Relaxed structures: C4H3FeO4P

In C4H3FeO4P, every Fe atom was replaced by Ru or Os. Each began in the structure of C4H3FeO4P, and the atoms and the lattice relaxed within its symmetry.

C4H3FeO4P (Cc), relaxed in HSE06+D3 (VASP):
{"group": "Cc", "cell": {"a": 11.814, "b": 6.889, "c": 9.273, "beta": 106.35}, "sites": [["C", "4a", 0.255, 0.3309, 0.6407], ["C", "4a", 0.2997, 0.1948, 0.4071], ["C", "4a", 0.3729, 0.4135, 0.0525], ["C", "4a", 0.4628, 0.2007, 0.7251], ["Fe", "4a", 0.3772, 0.3302, 0.5665], ["H", "4a", 0.0176, 0.1923, 0.8263], ["H", "4a", 0.1042, 0.0005, 0.0051], ["H", "4a", 0.1212, 0.3082, 0.0361], ["O", "4a", 0.018, 0.3846, 0.3277], ["O", "4a", 0.1753, 0.3325, 0.6885], ["O", "4a", 0.2472, 0.1079, 0.3036], ["O", "4a", 0.3684, 0.2466, 0.0441], ["P", "4a", 0.0342, 0.168, 0.9806]]}

C4H3FeO4P (Cc), relaxed in rVV10 (our DFT code):
{"group": "Cc", "cell": {"a": 11.661, "b": 6.805, "c": 9.162, "beta": 106.67}, "sites": [["C", "4a", 0.2504, 0.3332, 0.6423], ["C", "4a", 0.2967, 0.1915, 0.4032], ["C", "4a", 0.3725, 0.4049, 0.0522], ["C", "4a", 0.4643, 0.1995, 0.7307], ["Fe", "4a", 0.3758, 0.3317, 0.5672], ["H", "4a", 0.0194, 0.1937, 0.8209], ["H", "4a", 0.1091, 0.0038, 0.5035], ["H", "4a", 0.1267, 0.3111, 0.0367], ["O", "4a", 0.0206, 0.3879, 0.3361], ["O", "4a", 0.1688, 0.3353, 0.6907], ["O", "4a", 0.2432, 0.1012, 0.2978], ["O", "4a", 0.3684, 0.2344, 0.0438], ["P", "4a", 0.0378, 0.1679, 0.9788]]}

C4H3FeO4P (Cc), relaxed in r2SCAN+D3(BJ) (our DFT code):
{"group": "Cc", "cell": {"a": 11.593, "b": 6.798, "c": 9.114, "beta": 106.71}, "sites": [["C", "4a", 0.252, 0.3322, 0.6419], ["C", "4a", 0.298, 0.1913, 0.4052], ["C", "4a", 0.372, 0.4098, 0.0511], ["C", "4a", 0.4645, 0.2018, 0.7292], ["Fe", "4a", 0.3761, 0.3308, 0.5669], ["H", "4a", 0.0175, 0.195, 0.8221], ["H", "4a", 0.1068, 0.0026, 0.5035], ["H", "4a", 0.1251, 0.3101, 0.0377], ["O", "4a", 0.0215, 0.3839, 0.3341], ["O", "4a", 0.1711, 0.3345, 0.6905], ["O", "4a", 0.2454, 0.1011, 0.3002], ["O", "4a", 0.3678, 0.2407, 0.0419], ["P", "4a", 0.036, 0.1682, 0.9796]]}

C4H3FeO4P (Cc), relaxed in r2SCAN+rVV10 (our DFT code):
{"group": "Cc", "cell": {"a": 11.555, "b": 6.782, "c": 9.062, "beta": 106.78}, "sites": [["C", "4a", 0.2515, 0.3327, 0.6427], ["C", "4a", 0.2979, 0.1901, 0.4048], ["C", "4a", 0.3715, 0.4091, 0.0503], ["C", "4a", 0.465, 0.2018, 0.7305], ["Fe", "4a", 0.376, 0.3309, 0.5672], ["H", "4a", 0.0175, 0.1953, 0.8207], ["H", "4a", 0.107, 0.0044, 0.5028], ["H", "4a", 0.1261, 0.3093, 0.0383], ["O", "4a", 0.0224, 0.3841, 0.336], ["O", "4a", 0.1702, 0.3356, 0.6915], ["O", "4a", 0.2454, 0.0988, 0.2994], ["O", "4a", 0.3672, 0.2396, 0.0407], ["P", "4a", 0.0363, 0.1677, 0.9792]]}

C4H3RuO4P (Cc), relaxed in HSE06+D3 (VASP):
{"group": "Cc", "cell": {"a": 12.129, "b": 7.113, "c": 9.369, "beta": 107.09}, "sites": [["C", "4a", 0.2481, 0.3324, 0.6452], ["C", "4a", 0.2946, 0.1842, 0.3972], ["C", "4a", 0.3719, 0.4007, 0.052], ["C", "4a", 0.4679, 0.1916, 0.7376], ["H", "4a", 0.022, 0.2027, 0.8253], ["H", "4a", 0.1027, 0.0006, 0.9932], ["H", "4a", 0.1275, 0.2952, 0.0397], ["O", "4a", 0.0224, 0.3927, 0.3387], ["O", "4a", 0.1703, 0.3349, 0.691], ["O", "4a", 0.2432, 0.0964, 0.2963], ["O", "4a", 0.3677, 0.2391, 0.0432], ["P", "4a", 0.0388, 0.1673, 0.977], ["Ru", "4a", 0.3766, 0.3301, 0.5677]]}

C4H3RuO4P (Cc), relaxed in rVV10 (our DFT code):
{"group": "Cc", "cell": {"a": 12.0, "b": 7.036, "c": 9.277, "beta": 107.51}, "sites": [["C", "4a", 0.2431, 0.3354, 0.6463], ["C", "4a", 0.2917, 0.1802, 0.3935], ["C", "4a", 0.3717, 0.3917, 0.052], ["C", "4a", 0.469, 0.1887, 0.7433], ["H", "4a", 0.024, 0.2008, 0.8204], ["H", "4a", 0.1079, 0.0039, 0.4928], ["H", "4a", 0.1331, 0.297, 0.0391], ["O", "4a", 0.0239, 0.3991, 0.3462], ["O", "4a", 0.1634, 0.339, 0.6917], ["O", "4a", 0.2397, 0.0885, 0.2913], ["O", "4a", 0.3685, 0.2269, 0.0435], ["P", "4a", 0.0424, 0.1663, 0.9754], ["Ru", "4a", 0.3753, 0.3317, 0.5685]]}

C4H3RuO4P (Cc), relaxed in r2SCAN+D3(BJ) (our DFT code):
{"group": "Cc", "cell": {"a": 11.947, "b": 7.021, "c": 9.253, "beta": 107.49}, "sites": [["C", "4a", 0.2448, 0.3346, 0.646], ["C", "4a", 0.293, 0.1806, 0.3953], ["C", "4a", 0.3714, 0.3954, 0.051], ["C", "4a", 0.4692, 0.192, 0.7416], ["H", "4a", 0.0222, 0.2041, 0.8218], ["H", "4a", 0.1053, 0.0026, 0.4916], ["H", "4a", 0.1313, 0.2962, 0.0405], ["O", "4a", 0.0246, 0.3931, 0.3446], ["O", "4a", 0.1659, 0.338, 0.6919], ["O", "4a", 0.2419, 0.0893, 0.2936], ["O", "4a", 0.3678, 0.2319, 0.0423], ["P", "4a", 0.0406, 0.167, 0.9758], ["Ru", "4a", 0.3757, 0.3313, 0.568]]}

C4H3RuO4P (Cc), relaxed in r2SCAN+rVV10 (our DFT code):
{"group": "Cc", "cell": {"a": 11.911, "b": 6.997, "c": 9.211, "beta": 107.57}, "sites": [["C", "4a", 0.244, 0.3354, 0.6465], ["C", "4a", 0.2929, 0.1799, 0.3949], ["C", "4a", 0.3711, 0.3938, 0.0504], ["C", "4a", 0.4695, 0.1921, 0.7428], ["H", "4a", 0.0221, 0.2053, 0.821], ["H", "4a", 0.1054, 0.0043, 0.4906], ["H", "4a", 0.1322, 0.2955, 0.0416], ["O", "4a", 0.0255, 0.3935, 0.346], ["O", "4a", 0.1648, 0.3391, 0.6924], ["O", "4a", 0.2422, 0.0874, 0.2928], ["O", "4a", 0.3677, 0.2297, 0.041], ["P", "4a", 0.0409, 0.1664, 0.9757], ["Ru", "4a", 0.3754, 0.3319, 0.5683]]}

C4H3OsO4P (Cc), relaxed in rVV10 (our DFT code) (doubtful: two programs disagree under rVV10):
{"group": "Cc", "cell": {"a": 11.988, "b": 7.057, "c": 9.238, "beta": 107.85}, "sites": [["C", "4a", 0.2423, 0.334, 0.6477], ["C", "4a", 0.2916, 0.1777, 0.3939], ["C", "4a", 0.3717, 0.3956, 0.0518], ["C", "4a", 0.4697, 0.1884, 0.7443], ["H", "4a", 0.0229, 0.2127, 0.8192], ["H", "4a", 0.1043, 0.0038, 0.4851], ["H", "4a", 0.1354, 0.2936, 0.0432], ["O", "4a", 0.0263, 0.3972, 0.3489], ["O", "4a", 0.1629, 0.3387, 0.6939], ["O", "4a", 0.2401, 0.0853, 0.2903], ["O", "4a", 0.3693, 0.2308, 0.043], ["Os", "4a", 0.3748, 0.3295, 0.5688], ["P", "4a", 0.0424, 0.1687, 0.9738]]}

C4H3OsO4P (Cc), relaxed in r2SCAN+D3(BJ) (our DFT code) (doubtful: two programs disagree under rVV10):
{"group": "Cc", "cell": {"a": 11.964, "b": 7.045, "c": 9.214, "beta": 107.78}, "sites": [["C", "4a", 0.2444, 0.3323, 0.6478], ["C", "4a", 0.2929, 0.178, 0.3959], ["C", "4a", 0.3714, 0.3997, 0.0504], ["C", "4a", 0.4704, 0.1916, 0.7433], ["H", "4a", 0.0206, 0.2163, 0.821], ["H", "4a", 0.1013, 0.0015, 0.4839], ["H", "4a", 0.1329, 0.2935, 0.044], ["O", "4a", 0.0278, 0.3912, 0.3475], ["O", "4a", 0.1658, 0.3364, 0.6941], ["O", "4a", 0.2421, 0.0867, 0.2929], ["O", "4a", 0.3686, 0.2364, 0.0403], ["Os", "4a", 0.3754, 0.3285, 0.5688], ["P", "4a", 0.0402, 0.1702, 0.9743]]}

C4H3OsO4P (Cc), relaxed in r2SCAN+rVV10 (our DFT code):
{"group": "Cc", "cell": {"a": 11.907, "b": 7.017, "c": 9.177, "beta": 107.88}, "sites": [["C", "4a", 0.2434, 0.3336, 0.648], ["C", "4a", 0.2927, 0.1775, 0.3953], ["C", "4a", 0.3711, 0.3977, 0.0499], ["C", "4a", 0.4704, 0.191, 0.744], ["H", "4a", 0.0209, 0.2139, 0.82], ["H", "4a", 0.1026, 0.0036, 0.4851], ["H", "4a", 0.1339, 0.2937, 0.044], ["O", "4a", 0.0279, 0.3928, 0.3485], ["O", "4a", 0.1644, 0.338, 0.6943], ["O", "4a", 0.242, 0.0849, 0.292], ["O", "4a", 0.3685, 0.2337, 0.0395], ["Os", "4a", 0.3751, 0.3294, 0.5688], ["P", "4a", 0.0409, 0.1689, 0.9745]]}

C4H3OsO4P (Cc), held on the lattice of C4H3FeO4P, relaxed in HSE06+D3 (VASP):
{"group": "Cc", "cell": {"a": 11.822, "b": 6.894, "c": 9.266, "beta": 106.37}, "sites": [["C", "4a", 0.2418, 0.3375, 0.6478], ["C", "4a", 0.2931, 0.1883, 0.3951], ["C", "4a", 0.3722, 0.386, 0.0531], ["C", "4a", 0.4676, 0.1925, 0.7393], ["H", "4a", 0.0247, 0.1961, 0.8221], ["H", "4a", 0.1086, 0.0087, 0.4937], ["H", "4a", 0.1316, 0.297, 0.037], ["O", "4a", 0.0231, 0.3934, 0.3418], ["O", "4a", 0.1615, 0.3392, 0.6941], ["O", "4a", 0.242, 0.0992, 0.2918], ["O", "4a", 0.3693, 0.219, 0.0444], ["Os", "4a", 0.3753, 0.336, 0.5685], ["P", "4a", 0.0428, 0.1626, 0.9754]]}

C4H3OsO4P (Cc), held on the lattice of C4H3FeO4P, relaxed in rVV10 (our DFT code):
{"group": "Cc", "cell": {"a": 11.665, "b": 6.802, "c": 9.165, "beta": 106.64}, "sites": [["C", "4a", 0.2365, 0.3415, 0.648], ["C", "4a", 0.2907, 0.1857, 0.3917], ["C", "4a", 0.372, 0.3774, 0.0536], ["C", "4a", 0.4678, 0.1908, 0.7442], ["H", "4a", 0.0269, 0.1908, 0.8172], ["H", "4a", 0.115, 0.0139, 0.4954], ["H", "4a", 0.1372, 0.3001, 0.0354], ["O", "4a", 0.0239, 0.3976, 0.3492], ["O", "4a", 0.1538, 0.3454, 0.6938], ["O", "4a", 0.2392, 0.0924, 0.2866], ["O", "4a", 0.3703, 0.2066, 0.0455], ["Os", "4a", 0.3736, 0.338, 0.5691], ["P", "4a", 0.0469, 0.1607, 0.9743]]}

C4H3OsO4P (Cc), held on the lattice of C4H3FeO4P, relaxed in r2SCAN+D3(BJ) (our DFT code):
{"group": "Cc", "cell": {"a": 11.61, "b": 6.799, "c": 9.102, "beta": 106.73}, "sites": [["C", "4a", 0.238, 0.3399, 0.6477], ["C", "4a", 0.2918, 0.1837, 0.3932], ["C", "4a", 0.3718, 0.3826, 0.0527], ["C", "4a", 0.4683, 0.1922, 0.7434], ["H", "4a", 0.0252, 0.1972, 0.8181], ["H", "4a", 0.1113, 0.0128, 0.4923], ["H", "4a", 0.1363, 0.2975, 0.038], ["O", "4a", 0.0251, 0.3943, 0.3483], ["O", "4a", 0.1559, 0.3441, 0.6935], ["O", "4a", 0.241, 0.0901, 0.2889], ["O", "4a", 0.3699, 0.2133, 0.0447], ["Os", "4a", 0.3741, 0.3362, 0.5687], ["P", "4a", 0.045, 0.1621, 0.9744]]}

C4H3OsO4P (Cc), held on the lattice of C4H3FeO4P, relaxed in r2SCAN+rVV10 (our DFT code):
{"group": "Cc", "cell": {"a": 11.562, "b": 6.776, "c": 9.064, "beta": 106.79}, "sites": [["C", "4a", 0.237, 0.3413, 0.6477], ["C", "4a", 0.2917, 0.183, 0.3926], ["C", "4a", 0.3717, 0.3808, 0.0527], ["C", "4a", 0.4683, 0.1922, 0.7441], ["H", "4a", 0.0255, 0.1969, 0.8172], ["H", "4a", 0.112, 0.0147, 0.4921], ["H", "4a", 0.1375, 0.2971, 0.0384], ["O", "4a", 0.0251, 0.395, 0.3496], ["O", "4a", 0.1545, 0.3463, 0.6934], ["O", "4a", 0.241, 0.088, 0.2882], ["O", "4a", 0.3701, 0.2109, 0.0451], ["Os", "4a", 0.3739, 0.337, 0.5687], ["P", "4a", 0.0456, 0.1612, 0.9743]]}
